In3Ga2AlAs6 (Pmm2)

In3Ga2AlAs6 was modelled from In3Ga2AlSb6 (Pmm2; itself made from InSb by substitution) by replacing Sb by As.

The geometry is from r2SCAN (our DFT code, 500 eV cutoff) under symmetry constraints. Single-point runs followed with the hybrid HSE06 (VASP).

Computing times, on virtual CPUs of a shared AMD EPYC server
Method | k-points | One run
r2SCAN (our DFT code) | 6×6×2 | 1.9 min on 1 CPU
r2SCAN+D3(BJ)-ATM (our DFT code) | 6×6×2 | 89 s on 1 CPU
mTASK (VASP) | 6×6×2 | not given
B3PW91 (VASP) | 3×3×1 | not given
HSE06 (VASP) | 3×3×1 | not given
One run is the wall time to compute the 12-atom cell from scratch, at fixed geometry with those k-points, plus any analysis of its bands, orbitals and charges, which differs between methods.

For the thermal conductivity, force constants were fitted to randomly displaced supercells, with k-meshes of their own, for the phonons' Boltzmann equation with three-phonon, four-phonon and isotope scattering. The crystal is perfect, ordered and at its 0 K volume, and conduction and scattering by electrons are left out. With r2SCAN or PBEsol, half of about 90 measured crystals came within a fifth and nine in ten within a factor of 2, not counting the softest and most anharmonic, for which no value is given. A random alloy can conduct several times less than an ordered one, and tens of times less if its masses differ widely. A learned potential lacks long-range dipole forces, and is typically 10 to 25% from DFT.

data_In3Ga2AlAs6
_symmetry_space_group_name_H-M 'Pmm2'
_symmetry_Int_Tables_number 25
_cell_length_a 4.158
_cell_length_b 4.158
_cell_length_c 17.715
_cell_angle_alpha 90
_cell_angle_beta 90
_cell_angle_gamma 90
loop_
_atom_site_label
_atom_site_fract_x
_atom_site_fract_y
_atom_site_fract_z
Al1 0 0 0.0041
Ga1 0 0 0.3372
Ga2 0.5 0.5 0.4919
In1 0.5 0.5 0.1705
In2 0 0 0.6588
In3 0.5 0.5 0.8376
As1 0.5 0 0.2605
As2 0 0.5 0.4145
As3 0.5 0 0.5686
As4 0 0.5 0.7482
As5 0.5 0 0.928
As6 0 0.5 0.0801

Property | r2SCAN | HSE06
Band gap (eV) | 0.60 | 0.99
Formation energy (eV/atom) | −0.433 | n/a
Volume per atom (Å³) | 25.52 | n/a
Mean lattice thermal conductivity at 300 K (W/(m K)) | 15.9 | n/a

In r2SCAN the gap is direct; the valence edge is mainly As p; the conduction edge is mainly As s, In s and Ga s. rVV10 in the program VASP disagrees on the band gap, giving 0.00 eV. Local-orbital LDA in the program SIESTA disagrees on the band gap, giving 0.02 eV.

At 0 K, r2SCAN finds no imaginary vibration at the zone centre.